Relaxed structures: NiS

Films of NiS with (10-10) faces were cut to different thicknesses. Each has the bulk's composition, and bare surfaces. The in-plane lattice was held at the bulk's, and all atoms relaxed.

The (10-10) surface of NiS (P63/mmc), 6.0 Å film, relaxed in PBE (VASP):
8
Lattice="3.4494 0 0 0 5.1918 0 0 0 17.9787" pbc="T T F"
S 0 3.894 6.614
Ni 1.725 2.647 7.64
Ni 1.725 5.141 7.64
S 0 1.298 8.323
S 1.725 3.894 9.656
Ni 0 0.051 10.339
Ni 0 2.545 10.339
S 1.725 1.298 11.365

The (10-10) surface of NiS (P63/mmc), 9.0 Å film, relaxed in PBE (VASP):
12
Lattice="3.4494 0 0 0 5.1918 0 0 0 20.9659" pbc="T T F"
S 0 3.892 6.566
Ni 1.725 2.636 7.561
Ni 1.725 5.149 7.561
S 0 1.296 8.359
S 1.725 3.893 9.556
Ni 0 0 10.483
Ni 0 2.596 10.483
S 1.725 1.299 11.41
S 0 3.895 12.607
Ni 1.725 0.043 13.405
Ni 1.725 2.556 13.405
S 0 1.3 14.399

The (10-10) surface of NiS (P63/mmc), 11.9 Å film, relaxed in PBE (VASP):
16
Lattice="3.4494 0 0 0 5.1918 0 0 0 23.9531" pbc="T T F"
S 0 3.891 6.565
Ni 1.725 2.635 7.569
Ni 1.725 5.148 7.569
S 0 1.295 8.37
S 1.725 3.891 9.543
Ni 0 0 10.439
Ni 0 2.592 10.442
S 1.725 1.297 11.438
S 0 3.895 12.515
Ni 1.725 0 13.515
Ni 1.725 2.599 13.511
S 0 1.301 14.41
S 1.725 3.896 15.583
Ni 0 0.044 16.384
Ni 0 2.557 16.384
S 1.725 1.3 17.388

The (10-10) surface of NiS (P63/mmc), 14.9 Å film, relaxed in PBE (VASP):
20
Lattice="3.4494 0 0 0 5.1918 0 0 0 26.9403" pbc="T T F"
S 0 3.891 6.565
Ni 1.725 2.634 7.566
Ni 1.725 5.147 7.567
S 0 1.294 8.375
S 1.725 3.89 9.537
Ni 0 2.592 10.442
Ni 0 5.189 10.441
S 1.725 1.295 11.447
S 0 3.892 12.496
Ni 1.725 0 13.47
Ni 1.725 2.596 13.47
S 0 1.299 14.445
S 1.725 3.896 15.493
Ni 0 0.003 16.499
Ni 0 2.6 16.498
S 1.725 1.301 17.403
S 0 3.897 18.565
Ni 1.725 0.045 19.374
Ni 1.725 2.558 19.374
S 0 1.301 20.375
